Relaxed structures: CdZnTe2

In CdZnTe2, one Cd atom in 9 (site 2 of 3) was replaced by Al, Ag or In. All runs used one cell of 36 atoms, in which the atoms and the lattice relaxed.

CdZnTe2 (C2), relaxed in r2SCAN (our DFT code):
{"group": "C2", "cell": {"a": 6.323, "b": 19.065, "c": 6.326, "beta": 90.05}, "sites": [["Cd", "2a", 0, 0.5035, 0], ["Cd", "2a", 0, 0.8329, 0], ["Cd", "2b", 0, 0.3299, 0.5], ["Te", "4c", 0.2392, 0.9214, 0.2638], ["Te", "4c", 0.2401, 0.0875, 0.7392], ["Te", "4c", 0.2488, 0.7411, 0.7541], ["Zn", "2a", 0, 0.1637, 0], ["Zn", "2b", 0, 0.0049, 0.5], ["Zn", "2b", 0, 0.665, 0.5]]}

CdZnTe2 (C2), relaxed in PBEsol (our DFT code):
{"group": "C2", "cell": {"a": 6.266, "b": 18.88, "c": 6.269, "beta": 90.05}, "sites": [["Cd", "2a", 0, 0.5034, 0], ["Cd", "2a", 0, 0.8329, 0], ["Cd", "2b", 0, 0.33, 0.5], ["Te", "4c", 0.2396, 0.9213, 0.2635], ["Te", "4c", 0.2404, 0.0874, 0.7394], ["Te", "4c", 0.2489, 0.7413, 0.754], ["Zn", "2a", 0, 0.1638, 0], ["Zn", "2b", 0, 0.0047, 0.5], ["Zn", "2b", 0, 0.6651, 0.5]]}

CdZnTe2 (C2), relaxed in SG4 (VASP):
{"group": "C2", "cell": {"a": 6.265, "b": 18.884, "c": 6.269, "beta": 90.06}, "sites": [["Cd", "2a", 0, 0.5035, 0], ["Cd", "2a", 0, 0.833, 0], ["Cd", "2b", 0, 0.3297, 0.5], ["Te", "4c", 0.2395, 0.9214, 0.2641], ["Te", "4c", 0.2402, 0.0876, 0.739], ["Te", "4c", 0.2487, 0.741, 0.7544], ["Zn", "2a", 0, 0.1636, 0], ["Zn", "2b", 0, 0.0049, 0.5], ["Zn", "2b", 0, 0.6652, 0.5]]}

CdZnTe2 (C2), relaxed in r2SCAN+rVV10 (our DFT code):
{"group": "C2", "cell": {"a": 6.285, "b": 18.958, "c": 6.289, "beta": 90.06}, "sites": [["Cd", "2a", 0, 0.5034, 0], ["Cd", "2a", 0, 0.833, 0], ["Cd", "2b", 0, 0.3298, 0.5], ["Te", "4c", 0.2393, 0.9215, 0.2641], ["Te", "4c", 0.2402, 0.0875, 0.7392], ["Te", "4c", 0.2487, 0.7411, 0.7544], ["Zn", "2a", 0, 0.1636, 0], ["Zn", "2b", 0, 0.005, 0.5], ["Zn", "2b", 0, 0.6651, 0.5]]}

CdZnTe2 (C2), relaxed in HSE06 (our DFT code):
{"group": "C2", "cell": {"a": 6.344, "b": 19.114, "c": 6.345, "beta": 90.05}, "sites": [["Cd", "2a", 0, 0.5033, 0], ["Cd", "2a", 0, 0.8328, 0], ["Cd", "2b", 0, 0.3302, 0.5], ["Te", "4c", 0.24, 0.9211, 0.2626], ["Te", "4c", 0.2407, 0.0873, 0.7399], ["Te", "4c", 0.249, 0.7417, 0.7536], ["Zn", "2a", 0, 0.164, 0], ["Zn", "2b", 0, 0.0044, 0.5], ["Zn", "2b", 0, 0.665, 0.5]]}

Al substituting for Cd (site 2 of 3) in CdZnTe2 (C2), 1 in 9, relaxed in r2SCAN (our DFT code):
36
Lattice="6.3505 0 -6.3375 -3.1573 -9.5021 -6.3196 -3.1573 9.5021 -6.3196" pbc="T T T"
Zn 0.03 0.117 -15.814
Te -1.519 -1.477 -14.356
Te 1.54 1.71 -14.317
Te 1.591 -4.923 -14.212
Cd -0.01 -3.169 -12.688
Cd 3.175 0.075 -12.674
Cd -3.145 0.067 -12.645
Zn 0.013 3.101 -12.608
Te -1.561 -4.909 -11.102
Te 1.626 4.579 -11.096
Te 1.677 -7.792 -10.991
Te 1.52 -1.496 -11.013
Te -1.498 1.635 -10.968
Te -4.772 -1.477 -10.934
Zn -0.01 -6.349 -9.48
Cd -3.143 -3.257 -9.463
Cd 3.187 -3.186 -9.494
Zn 0.05 0.065 -9.462
Zn 3.187 3.122 -9.494
Zn -3.124 3.153 -9.491
Cd 0.01 6.245 -9.508
Te -1.636 -7.867 -8.003
Te 4.854 -1.496 -7.976
Te 1.543 1.659 -7.964
Te -1.419 -1.596 -7.888
Te -1.572 4.593 -7.868
Te 1.536 -4.833 -7.812
Zn -3.147 -6.401 -6.363
Al 0.012 -3.216 -6.326
Cd 3.199 0.075 -6.314
Zn 0.012 3.111 -6.326
Cd -3.124 6.333 -6.283
Te -1.512 -4.833 -4.839
Te 1.443 -1.596 -4.763
Te -1.519 1.659 -4.687
Zn -0.027 0.065 -3.189

Al substituting for Cd (site 2 of 3) in CdZnTe2 (C2), 1 in 9, relaxed in PBEsol (our DFT code):
36
Lattice="6.2894 0 -6.2797 -3.1302 -9.4176 -6.2653 -3.1302 9.4176 -6.2653" pbc="T T T"
Zn 0.024 0.109 -15.675
Te -1.512 -1.468 -14.228
Te 1.524 1.689 -14.19
Te 1.571 -4.877 -14.087
Cd -0.014 -3.141 -12.577
Cd 3.143 0.075 -12.558
Cd -3.121 0.064 -12.535
Zn 0.011 3.073 -12.499
Te -1.55 -4.863 -11.005
Te 1.607 4.541 -10.999
Te 1.655 -7.728 -10.895
Te 1.504 -1.486 -10.919
Te -1.489 1.619 -10.875
Te -4.729 -1.468 -10.843
Zn -0.011 -6.291 -9.397
Cd -3.116 -3.227 -9.381
Cd 3.154 -3.155 -9.41
Zn 0.046 0.065 -9.381
Zn -3.1 3.127 -9.409
Zn 3.154 3.098 -9.41
Cd 0.005 6.191 -9.425
Te -1.622 -7.799 -7.931
Te 4.805 -1.486 -7.901
Te 1.526 1.646 -7.894
Te 1.529 -4.798 -7.753
Te -1.42 -1.57 -7.829
Te -1.561 4.554 -7.8
Zn -3.121 -6.344 -6.307
Al 0.01 -3.183 -6.27
Cd 3.165 0.075 -6.262
Zn 0.01 3.085 -6.27
Cd -3.097 6.277 -6.229
Te -1.51 -4.798 -4.788
Te 1.439 -1.57 -4.711
Te -1.507 1.646 -4.646
Zn -0.027 0.065 -3.159

Al substituting for Cd (site 2 of 3) in CdZnTe2 (C2), 1 in 9, relaxed in SG4 (VASP):
36
Lattice="6.2927 0 -6.282 -3.1251 -9.4145 -6.2607 -3.1251 9.4145 -6.2607" pbc="T T T"
Zn 0.035 0.112 -15.67
Te -1.505 -1.465 -14.23
Te 1.532 1.697 -14.189
Te 1.581 -4.879 -14.08
Cd -0.007 -3.137 -12.576
Cd 3.152 0.077 -12.561
Cd -3.111 0.063 -12.529
Zn 0.016 3.069 -12.495
Te -1.54 -4.865 -11.002
Te 1.615 4.535 -10.998
Te 1.664 -7.718 -10.889
Te 1.512 -1.483 -10.917
Te -1.48 1.62 -10.867
Te -4.717 -1.465 -10.827
Zn -0.005 -6.287 -9.39
Cd -3.103 -3.232 -9.37
Cd 3.161 -3.159 -9.409
Zn 0.057 0.063 -9.377
Zn -3.092 3.127 -9.406
Zn 3.161 3.096 -9.409
Cd 0.007 6.182 -9.427
Te -1.617 -7.795 -7.93
Te 4.809 -1.483 -7.901
Te 1.532 1.648 -7.893
Te -1.407 -1.568 -7.824
Te -1.557 4.55 -7.794
Te 1.533 -4.798 -7.749
Zn -3.112 -6.345 -6.302
Al 0.014 -3.185 -6.268
Cd 3.169 0.077 -6.256
Zn 0.014 3.08 -6.268
Cd -3.09 6.278 -6.22
Te -1.505 -4.798 -4.787
Te 1.435 -1.568 -4.712
Te -1.504 1.648 -4.642
Zn -0.028 0.063 -3.159

Al substituting for Cd (site 2 of 3) in CdZnTe2 (C2), 1 in 9, relaxed in r2SCAN+rVV10 (our DFT code):
36
Lattice="6.3153 0 -6.3015 -3.1372 -9.4473 -6.281 -3.1372 9.4473 -6.281" pbc="T T T"
Zn 0.034 0.118 -15.72
Te -1.508 -1.466 -14.274
Te 1.535 1.704 -14.233
Te 1.584 -4.896 -14.126
Cd -0.008 -3.147 -12.615
Cd -3.124 0.066 -12.569
Cd 3.158 0.075 -12.604
Zn 0.015 3.08 -12.532
Te -1.549 -4.881 -11.038
Te 1.621 4.551 -11.032
Te 1.67 -7.743 -10.925
Te -4.739 -1.466 -10.863
Te 1.515 -1.487 -10.947
Te -1.487 1.626 -10.9
Cd 0.011 6.206 -9.452
Zn -0.006 -6.309 -9.423
Cd -3.121 -3.241 -9.404
Cd 3.171 -3.174 -9.439
Zn 0.052 0.065 -9.404
Zn -3.104 3.138 -9.434
Zn 3.171 3.103 -9.439
Te -1.623 -7.821 -7.957
Te 4.828 -1.487 -7.93
Te 1.537 1.65 -7.916
Te 1.532 -4.81 -7.766
Te -1.411 -1.583 -7.844
Te -1.561 4.567 -7.819
Zn -3.125 -6.368 -6.325
Al 0.014 -3.197 -6.288
Cd 3.184 0.075 -6.273
Zn 0.014 3.09 -6.288
Cd -3.102 6.3 -6.242
Te -1.505 -4.81 -4.809
Te 1.438 -1.583 -4.731
Te -1.51 1.65 -4.659
Zn -0.025 0.065 -3.172

Al substituting for Cd (site 2 of 3) in CdZnTe2 (C2), 1 in 9, relaxed in HSE06 (our DFT code):
36
Lattice="6.365 0 -6.3507 -3.1769 -9.5341 -6.3451 -3.1769 9.5341 -6.3451" pbc="T T T"
Zn 0.009 0.104 -15.867
Te -1.547 -1.492 -14.396
Te 1.532 1.704 -14.359
Te 1.579 -4.928 -14.261
Cd -0.025 -3.181 -12.728
Cd -3.173 0.065 -12.692
Cd 3.173 0.072 -12.708
Zn -0.001 3.12 -12.652
Te -1.582 -4.916 -11.138
Te 1.516 -1.509 -11.055
Te 1.616 4.606 -11.129
Te 1.664 -7.83 -11.03
Te -4.799 -1.492 -10.988
Te -1.522 1.637 -11.014
Zn -0.023 -6.37 -9.514
Cd -3.167 -3.261 -9.499
Cd 3.186 -3.187 -9.522
Zn 0.037 0.061 -9.497
Zn 3.186 3.137 -9.522
Zn -3.147 3.164 -9.525
Cd -0.003 6.273 -9.54
Te -1.648 -7.897 -8.025
Te 4.857 -1.509 -7.99
Te 1.541 1.66 -7.986
Te -1.438 -1.61 -7.91
Te -1.587 4.618 -7.901
Te 1.528 -4.836 -7.84
Zn -3.169 -6.414 -6.387
Al 0.004 -3.223 -6.347
Cd 3.2 0.072 -6.336
Zn 0.004 3.128 -6.347
Cd -3.145 6.353 -6.311
Te -1.52 -4.836 -4.854
Te 1.446 -1.61 -4.784
Te -1.533 1.66 -4.708
Zn -0.03 0.061 -3.197

Ag substituting for Cd (site 2 of 3) in CdZnTe2 (C2), 1 in 9, relaxed in r2SCAN (our DFT code):
36
Lattice="6.2727 0 -6.2942 -3.1505 -9.5577 -6.3083 -3.1505 9.5577 -6.3083" pbc="T T T"
Zn -0.024 0.094 -15.759
Te -1.526 -1.508 -14.273
Te 1.557 -4.944 -14.159
Te 1.487 1.666 -14.243
Cd -0.011 -3.196 -12.605
Cd -3.16 0.069 -12.612
Zn -0.037 3.145 -12.623
Cd 3.114 6.362 -12.605
Te -1.578 -4.949 -11.054
Te 1.546 4.613 -11.051
Te 1.616 -7.892 -10.967
Te -4.794 -1.508 -10.951
Te -1.526 1.675 -10.967
Te 1.496 -1.5 -10.945
Cd 3.127 -3.263 -9.451
Zn -3.173 3.162 -9.466
Zn 3.127 3.165 -9.451
Cd -0.051 6.343 -9.48
Zn 0.003 -6.396 -9.45
Cd -3.119 -3.215 -9.436
Zn -0.033 0.086 -9.446
Te 4.758 -1.5 -7.957
Te -1.643 -7.882 -7.948
Te -1.456 -1.529 -7.938
Te 1.498 1.67 -7.947
Te -1.591 4.609 -7.861
Te 1.519 -4.935 -7.834
Zn -3.133 -6.412 -6.293
Ag -0.009 -3.226 -6.304
Cd -3.119 0.047 -6.333
Cd 3.1 0.047 -6.274
Zn -0.009 3.133 -6.304
Te -1.538 -4.935 -4.774
Te 1.437 -1.529 -4.669
Te -1.517 1.67 -4.66
Zn 0.014 0.086 -3.162

Ag substituting for Cd (site 2 of 3) in CdZnTe2 (C2), 1 in 9, relaxed in PBEsol (our DFT code):
36
Lattice="6.2223 0 -6.238 -3.1212 -9.4584 -6.248 -3.1212 9.4584 -6.248" pbc="T T T"
Zn -0.017 0.092 -15.612
Te -1.509 -1.493 -14.137
Te 1.483 1.65 -14.11
Te 1.55 -4.89 -14.027
Cd -0.005 -3.161 -12.485
Cd -3.128 0.068 -12.493
Zn -0.033 3.114 -12.507
Cd 3.093 6.297 -12.49
Te 1.605 -7.809 -10.866
Te -1.561 -4.893 -10.948
Te -1.51 1.657 -10.863
Te 1.538 4.569 -10.949
Te -4.747 -1.493 -10.848
Te 1.49 -1.487 -10.84
Zn 0.011 -6.324 -9.357
Cd 3.104 -3.241 -9.364
Zn -0.031 0.08 -9.355
Zn -3.145 3.134 -9.38
Zn 3.104 3.133 -9.364
Cd -0.044 6.277 -9.391
Cd -3.091 -3.181 -9.346
Te -1.624 -7.801 -7.874
Te -1.439 -1.524 -7.851
Te 4.719 -1.487 -7.887
Te 1.49 1.65 -7.872
Te 1.504 -4.87 -7.751
Te -1.574 4.565 -7.789
Cd -3.095 0.044 -6.273
Zn -3.102 -6.345 -6.23
Ag -0.007 -3.187 -6.245
Cd 3.081 0.044 -6.217
Zn -0.007 3.1 -6.245
Te -1.517 -4.87 -4.739
Te 1.426 -1.524 -4.638
Te -1.504 1.65 -4.618
Zn 0.018 0.08 -3.135

Ag substituting for Cd (site 2 of 3) in CdZnTe2 (C2), 1 in 9, relaxed in SG4 (VASP):
36
Lattice="6.2138 0 -6.2325 -3.1218 -9.4626 -6.2474 -3.1218 9.4626 -6.2474" pbc="T T T"
Zn -0.025 0.095 -15.606
Te -1.514 -1.492 -14.136
Te 1.471 1.653 -14.104
Te 1.541 -4.896 -14.02
Cd -0.012 -3.161 -12.48
Cd -3.132 0.072 -12.49
Zn -0.041 3.115 -12.499
Cd 3.084 6.302 -12.485
Te 1.601 -7.81 -10.861
Te -1.566 -4.901 -10.947
Te -1.515 1.66 -10.856
Te 1.532 4.566 -10.945
Te -4.749 -1.492 -10.844
Te 1.482 -1.486 -10.831
Zn 0.007 -6.325 -9.357
Cd 3.097 -3.244 -9.359
Zn -3.148 3.137 -9.375
Zn 3.097 3.136 -9.359
Cd -0.049 6.279 -9.388
Cd -3.092 -3.183 -9.344
Zn -0.038 0.083 -9.349
Te -1.627 -7.802 -7.877
Te 4.712 -1.486 -7.886
Te 1.485 1.651 -7.87
Te -1.438 -1.527 -7.848
Te -1.576 4.562 -7.785
Te 1.495 -4.876 -7.744
Cd -3.096 0.046 -6.273
Zn -3.101 -6.347 -6.233
Ag -0.01 -3.189 -6.242
Cd 3.076 0.046 -6.212
Zn -0.01 3.097 -6.242
Te -1.515 -4.876 -4.741
Te 1.418 -1.527 -4.637
Te -1.505 1.651 -4.615
Zn 0.018 0.083 -3.136

Ag substituting for Cd (site 2 of 3) in CdZnTe2 (C2), 1 in 9, relaxed in r2SCAN+rVV10 (our DFT code):
36
Lattice="6.232 0 -6.2549 -3.1315 -9.5063 -6.2703 -3.1315 9.5063 -6.2703" pbc="T T T"
Zn -0.026 0.095 -15.663
Te -1.519 -1.5 -14.189
Te 1.477 1.656 -14.156
Te 1.545 -4.918 -14.071
Cd -0.012 -3.175 -12.528
Cd -3.142 0.069 -12.536
Zn -0.038 3.127 -12.546
Cd 3.092 6.331 -12.528
Te -1.57 -4.923 -10.989
Te 1.535 4.588 -10.985
Te 1.603 -7.85 -10.9
Te -4.764 -1.5 -10.882
Te 1.486 -1.491 -10.876
Te -1.519 1.667 -10.9
Zn 0.002 -6.36 -9.393
Cd -3.099 -3.2 -9.378
Cd 3.106 -3.249 -9.393
Zn -0.033 0.088 -9.389
Zn -3.154 3.147 -9.408
Zn 3.106 3.152 -9.393
Cd -0.053 6.306 -9.423
Te -1.633 -7.839 -7.901
Te -1.444 -1.524 -7.89
Te 4.725 -1.491 -7.91
Te 1.489 1.662 -7.899
Te 1.507 -4.908 -7.783
Te -1.582 4.583 -7.812
Zn -3.115 -6.379 -6.255
Ag -0.01 -3.209 -6.265
Cd -3.098 0.045 -6.296
Zn -0.01 3.114 -6.265
Cd 3.078 0.045 -6.234
Te -1.528 -4.908 -4.747
Te 1.423 -1.524 -4.641
Te -1.509 1.662 -4.632
Zn 0.013 0.088 -3.142

Ag substituting for Cd (site 2 of 3) in CdZnTe2 (C2), 1 in 9, relaxed in HSE06 (our DFT code):
36
Lattice="6.2934 0 -6.3043 -3.1631 -9.5938 -6.3206 -3.1631 9.5938 -6.3206" pbc="T T T"
Zn -0.027 0.084 -15.788
Te -1.539 -1.52 -14.291
Te 1.493 1.668 -14.266
Te 1.559 -4.952 -14.188
Cd -0.014 -3.211 -12.628
Cd -3.174 0.066 -12.636
Zn -0.035 3.159 -12.644
Cd 3.123 6.383 -12.627
Te -1.588 -4.956 -11.071
Te 1.549 4.642 -11.068
Te 1.615 -7.926 -10.989
Te -4.809 -1.52 -10.981
Te 1.501 -1.513 -10.972
Te -1.537 1.677 -10.992
Zn -0.002 -6.419 -9.467
Cd 3.136 -3.264 -9.467
Cd -3.134 -3.222 -9.455
Zn -0.035 0.078 -9.46
Zn -3.183 3.175 -9.484
Zn 3.136 3.178 -9.467
Cd -0.05 6.371 -9.496
Te -1.648 -7.917 -7.959
Te 4.77 -1.513 -7.963
Te 1.505 1.673 -7.957
Te 1.528 -4.948 -7.85
Te -1.475 -1.537 -7.948
Te -1.597 4.638 -7.88
Zn -3.15 -6.435 -6.308
Ag -0.011 -3.232 -6.315
Cd -3.134 0.047 -6.343
Cd 3.112 0.047 -6.287
Zn -0.011 3.15 -6.315
Te -1.549 -4.948 -4.78
Te 1.453 -1.537 -4.683
Te -1.527 1.673 -4.674
Zn 0.013 0.078 -3.17

In substituting for Cd (site 2 of 3) in CdZnTe2 (C2), 1 in 9, relaxed in r2SCAN (our DFT code):
36
Lattice="6.3387 0 -6.3605 -3.1561 -9.5889 -6.3472 -3.1561 9.5889 -6.3472" pbc="T T T"
Zn 0.022 0.08 -15.879
Te -1.494 -1.51 -14.374
Te 1.6 -4.96 -14.267
Te 1.545 1.648 -14.346
Zn 3.16 -6.464 -12.705
Cd 0.016 -3.212 -12.707
Cd -3.147 0.054 -12.699
Cd 3.189 0.065 -12.687
Zn 0.04 3.125 -12.706
Te 1.655 -7.941 -11.065
Te -1.557 -4.965 -11.14
Te -1.517 1.697 -11.062
Te 1.6 4.629 -11.144
Te -4.8 -1.51 -11.023
Te 1.513 -1.494 -11.036
Zn 0.01 -6.455 -9.565
Zn 0.017 0.138 -9.554
Cd -3.153 -3.264 -9.531
Cd 3.178 -3.191 -9.532
Zn -3.149 3.134 -9.485
Zn 3.178 3.174 -9.532
Cd 0.014 6.325 -9.52
Te -1.516 -1.456 -8.066
Te -1.622 -7.892 -7.988
Te 1.658 -5.019 -8.003
Te 4.843 -1.494 -8.028
Te 1.53 1.691 -8.015
Te -1.581 4.624 -7.91
In 0.009 -3.265 -6.352
Cd 3.168 0.065 -6.377
Zn 0.009 3.144 -6.352
Cd -3.154 6.377 -6.343
Te -1.64 -5.019 -4.7
Te -1.512 1.691 -4.688
Te 1.534 -1.456 -4.637
Zn 0.001 0.138 -3.149

In substituting for Cd (site 2 of 3) in CdZnTe2 (C2), 1 in 9, relaxed in PBEsol (our DFT code):
36
Lattice="6.2988 0 -6.2996 -3.1342 -9.4767 -6.2845 -3.1342 9.4767 -6.2845" pbc="T T T"
Zn 0.025 0.087 -15.724
Te -1.488 -1.488 -14.241
Te 1.535 1.655 -14.219
Te 1.582 -4.904 -14.127
Zn 3.143 -6.393 -12.605
Cd 0.007 -3.174 -12.592
Cd -3.124 0.049 -12.574
Cd 3.149 0.077 -12.563
Zn 0.042 3.083 -12.559
Te -1.552 -4.901 -11.036
Te 1.602 4.573 -11.036
Te 1.65 -7.822 -10.944
Te -4.76 -1.488 -10.907
Te 1.501 -1.485 -10.936
Te -1.501 1.657 -10.944
Zn -0.005 -6.362 -9.458
Cd -3.14 -3.24 -9.436
Cd 3.16 -3.155 -9.439
Zn 0.031 0.116 -9.444
Zn -3.109 3.114 -9.406
Zn 3.16 3.128 -9.439
Cd 0.026 6.236 -9.428
Te -1.512 -1.463 -7.958
Te -1.613 -7.819 -7.919
Te 1.626 -4.932 -7.884
Te 4.818 -1.485 -7.943
Te 1.525 1.665 -7.928
Te -1.562 4.576 -7.827
In 0.01 -3.202 -6.29
Cd 3.17 0.077 -6.316
Zn 0.01 3.102 -6.29
Cd -3.121 6.303 -6.271
Te -1.606 -4.932 -4.695
Te -1.505 1.665 -4.651
Te 1.532 -1.463 -4.622
Zn -0.011 0.116 -3.135

In substituting for Cd (site 2 of 3) in CdZnTe2 (C2), 1 in 9, relaxed in SG4 (VASP):
36
Lattice="6.2781 0 -6.3039 -3.1262 -9.4943 -6.291 -3.1262 9.4943 -6.291" pbc="T T T"
Zn 0.021 0.082 -15.738
Te -1.485 -1.495 -14.252
Te 1.53 1.632 -14.219
Te 1.585 -4.91 -14.142
Zn 3.128 -6.402 -12.595
Cd 0.011 -3.18 -12.6
Cd -3.118 0.053 -12.586
Zn 0.041 3.092 -12.59
Te 1.638 -7.863 -10.967
Te -1.543 -4.917 -11.044
Te -1.506 1.682 -10.962
Te 1.584 4.584 -11.043
Te -4.75 -1.495 -10.92
Te 1.494 -1.476 -10.946
Zn 0.01 -6.389 -9.482
Zn 0.021 0.14 -9.471
Cd -3.118 -3.234 -9.444
Cd 3.148 -3.141 -9.447
Zn -3.119 3.105 -9.399
Zn 3.148 3.149 -9.447
Cd 0.008 6.26 -9.437
Te -1.49 -1.448 -7.994
Te -1.603 -7.813 -7.919
Te 1.651 -4.972 -7.94
Te 4.801 -1.476 -7.949
Te 1.518 1.677 -7.944
Te -1.566 4.577 -7.838
In 0.009 -3.25 -6.295
Cd -3.114 0.062 -6.273
Cd 3.131 0.062 -6.317
Zn 0.009 3.11 -6.295
Cd -3.12 6.315 -6.281
Te -1.634 -4.972 -4.651
Te 1.508 -1.448 -4.597
Te -1.501 1.677 -4.646
Zn -0.004 0.14 -3.12

In substituting for Cd (site 2 of 3) in CdZnTe2 (C2), 1 in 9, relaxed in r2SCAN+rVV10 (our DFT code):
36
Lattice="6.2983 0 -6.3233 -3.1355 -9.5351 -6.3096 -3.1355 9.5351 -6.3096" pbc="T T T"
Zn 0.023 0.083 -15.785
Te -1.485 -1.502 -14.294
Te 1.538 1.636 -14.259
Te 1.591 -4.931 -14.182
Zn 3.139 -6.43 -12.631
Cd 0.015 -3.192 -12.635
Cd -3.126 0.05 -12.624
Zn 0.042 3.105 -12.631
Te -1.546 -4.938 -11.076
Te 1.59 4.604 -11.079
Te 1.643 -7.899 -11.002
Te -4.767 -1.502 -10.954
Te 1.5 -1.483 -10.971
Te -1.509 1.69 -10.998
Zn 0.011 -6.419 -9.511
Cd -3.128 -3.248 -9.472
Cd 3.158 -3.165 -9.476
Zn 0.017 0.144 -9.499
Zn 3.158 3.161 -9.476
Cd 0.011 6.287 -9.466
Zn -3.129 3.117 -9.427
Te 1.652 -4.992 -7.959
Te 4.817 -1.483 -7.98
Te -1.5 -1.45 -8.019
Te 1.522 1.684 -7.968
Te -1.608 -7.845 -7.94
Te -1.571 4.597 -7.861
In 0.009 -3.254 -6.314
Cd -3.125 0.06 -6.287
Cd 3.143 0.06 -6.341
Zn 0.009 3.125 -6.314
Cd -3.132 6.343 -6.303
Te -1.634 -4.992 -4.669
Te -1.504 1.684 -4.66
Te 1.518 -1.45 -4.61
Zn 0.001 0.144 -3.13

In substituting for Cd (site 2 of 3) in CdZnTe2 (C2), 1 in 9, relaxed in HSE06 (our DFT code):
36
Lattice="6.3678 0 -6.3714 -3.1759 -9.6091 -6.3633 -3.1759 9.6091 -6.3633" pbc="T T T"
Zn 0.013 0.076 -15.915
Te -1.51 -1.518 -14.395
Te 1.551 1.66 -14.387
Te 1.597 -4.96 -14.299
Zn 3.168 -6.476 -12.733
Cd 0.01 -3.219 -12.73
Cd -3.17 0.056 -12.729
Cd 3.182 0.072 -12.714
Zn 0.034 3.133 -12.734
Te -1.578 -4.962 -11.161
Te 1.606 4.649 -11.167
Te 1.652 -7.949 -11.079
Te -4.831 -1.518 -11.063
Te 1.526 -1.513 -11.06
Te -1.525 1.688 -11.091
Zn -0.006 -6.462 -9.574
Cd -3.186 -3.266 -9.556
Cd 3.189 -3.226 -9.552
Zn 0.012 0.118 -9.57
Zn 3.189 3.179 -9.552
Zn -3.159 3.148 -9.521
Cd 0.021 6.343 -9.54
Te -1.551 -1.463 -8.074
Te -1.64 -7.921 -8.004
Te 1.639 -5.014 -7.994
Te 4.852 -1.513 -8.043
Te 1.538 1.684 -8.027
Te -1.587 4.647 -7.934
In 0.005 -3.24 -6.366
Cd 3.196 0.072 -6.389
Zn 0.005 3.153 -6.366
Cd -3.175 6.39 -6.365
Te -1.628 -5.014 -4.738
Te 1.562 -1.463 -4.658
Te -1.527 1.684 -4.705
Zn -0.001 0.118 -3.162
